Magnetic moments of FeAlTiO5 (Cmc21)

The starting structure is Materials Project mp-1217055.

Method
VASP relaxed the atoms and the lattice in PBE+U, with PBE PAW potentials (O, Al, Ti_pv, Fe_pv), a 520 eV cutoff, Gaussian smearing of 0.05 eV, U = 5.3 eV on Fe d and 7×7×3 k-points along the computed cell's own vectors. r2SCAN was run once at that geometry, with no U, from the same starting spins. The spins are collinear and spin–orbit coupling is left out, so no moment has an orbital part. An atom's moment is the part within a sphere round it, so the atoms' moments needn't add up to the cell's. In a test, such moments on V to Ni lay typically 0.2 to 0.4 μB from measured ordered moments. In a test, a search of spin orders like the one below ended with antiparallel spins for three in four known antiferromagnets, and with parallel ones for seven in eight ferromagnets.

Computing times, on virtual CPUs of a shared Intel Xeon server
Method | k-points | Work | Runs | Total CPU time
PBE+U (VASP) | 7×7×3 | 1 cell of 16 atoms, relaxed | 3 | 49 min
r2SCAN (VASP) | 7×7×3 | 1 cell of 16 atoms, fixed geometry | 1 | 51 min
A total includes any relaxation, mostly from another method's geometry, and further runs for band edges, spin states, other properties or references, whose cells and meshes can differ.

The PBE+U formation energy is against the pure elements, each relaxed by the same method but with no U on Fe. It includes the fitted corrections of Wang et al. (2021) that the Materials Project uses: −0.687 eV for each O and −2.256 eV for each Fe. In a test on known compounds, such values lay typically 0.05 eV per atom from measured enthalpies, and over 0.18 in one case of ten. It doesn't show whether the crystal is stable against other compounds.

Structure
The crystal is orthorhombic, Cmc21 (No. 36), with a = 3.741 Å, b = 9.759 Å, c = 9.745 Å. These and the sites are of the conventional cell, and the computed one has 16 atoms.

Element | Site | Position | Spin moment in PBE+U (μB) | Spin moment in r2SCAN (μB)
O | 4a | 0, 0.6971, 0.0804 | 0.17 | 0.23
O | 4a | 0, 0.6860, 0.4135 | 0.05 | 0.06
O | 4a | 0, 0.0532, 0.6160 | 0.12 | 0.16
O | 4a | 0, 0.0477, 0.8800 | 0.09 | 0.11
O | 4a | 0, 0.2555, 0.2552 | 0.08 | 0.10
Al | 4a | 0, 0.1892, 0.7491 | 0.01 | 0.01
Ti | 4a | 0, 0.1318, 0.4355 | 0.03 | 0.03
Fe | 4a | 0, 0.1385, 0.0703 | 4.31 | 4.14

Results
Property | Method and value
Net spin moment of the 16-atom cell | PBE+U gives 10.00 μB, r2SCAN gives 10.00 μB
Formation energy | PBE+U gives −2.889 eV/atom
Volume | PBE+U gives 11.12 Å³ per atom

In PBE+U the state given has parallel spins, and a gap at the computed k-points. Its spins started with sizes of 0.6 μB on Ti and 5 μB on Fe. The crystal was first relaxed from a start with parallel spins, and one other pattern of signs was then tried at that geometry. The first state is the one given. The other had antiparallel spins that cancel, and lay within 1 meV per atom of Fe of it, above or below. So small a difference leaves the true order open. The relaxation kept the symmetry of the atoms and their starting spins. Any distortions of under 0.02 Å were then averaged out.